Relaxed structures: NiZn

Films of NiZn with (110) faces were cut to different thicknesses. Each has the bulk's composition, and bare surfaces. The in-plane lattice was held at the bulk's, and all atoms relaxed.

The (110) surface of NiZn (P4/mmm), 3.8 Å film, relaxed in PBE (GPAW):
4
Lattice="3.2782 0 0 0 3.8345 0 0 0 14.9158" pbc="T T F"
Zn 1.639 0 6.323
Ni 0 1.917 6.725
Ni 0 0 8.191
Zn 1.639 1.917 8.593
